Relaxed structures: BN

Biaxial strain was applied to BN in the (0001) plane. Positive strain is tensile. The atoms and the rest of the lattice relaxed, so that the only stress is the imposed one.

BN (P63/mmc), -0.75% biaxial strain in the (0001) plane, relaxed in LDA (GPAW):
{"group": "P6_3/mmc", "cell": {"a": 2.469, "c": 6.408}, "sites": [["B", "2b", 0, 0, 0.25], ["N", "2d", "1/3", "2/3", 0.75]]}

BN (P63/mmc), -0.75% biaxial strain in the (0001) plane, relaxed in r2SCAN+rVV10 (VASP):
{"group": "P6_3/mmc", "cell": {"a": 2.483, "c": 6.521}, "sites": [["B", "2b", 0, 0, 0.25], ["N", "2d", "1/3", "2/3", 0.75]]}

BN (P63/mmc), +0.75% biaxial strain in the (0001) plane, relaxed in LDA (GPAW):
{"group": "P6_3/mmc", "cell": {"a": 2.506, "c": 6.421}, "sites": [["B", "2b", 0, 0, 0.25], ["N", "2d", "1/3", "2/3", 0.75]]}

BN (P63/mmc), +0.75% biaxial strain in the (0001) plane, relaxed in r2SCAN+rVV10 (VASP):
{"group": "P6_3/mmc", "cell": {"a": 2.52, "c": 6.542}, "sites": [["B", "2b", 0, 0, 0.25], ["N", "2d", "1/3", "2/3", 0.75]]}

BN (P63/mmc), +1.5% biaxial strain in the (0001) plane, relaxed in LDA (GPAW):
{"group": "P6_3/mmc", "cell": {"a": 2.525, "c": 6.426}, "sites": [["B", "2b", 0, 0, 0.25], ["N", "2d", "1/3", "2/3", 0.75]]}

BN (P63/mmc), +1.5% biaxial strain in the (0001) plane, other dimensions held, relaxed in LDA (GPAW):
{"group": "P6_3/mmc", "cell": {"a": 2.525, "c": 6.415}, "sites": [["B", "2b", 0, 0, 0.25], ["N", "2d", "1/3", "2/3", 0.75]]}

BN (P63/mmc), +1.5% biaxial strain in the (0001) plane, other dimensions held, relaxed in r2SCAN+rVV10 (VASP):
{"group": "P6_3/mmc", "cell": {"a": 2.539, "c": 6.533}, "sites": [["B", "2b", 0, 0, 0.25], ["N", "2d", "1/3", "2/3", 0.75]]}
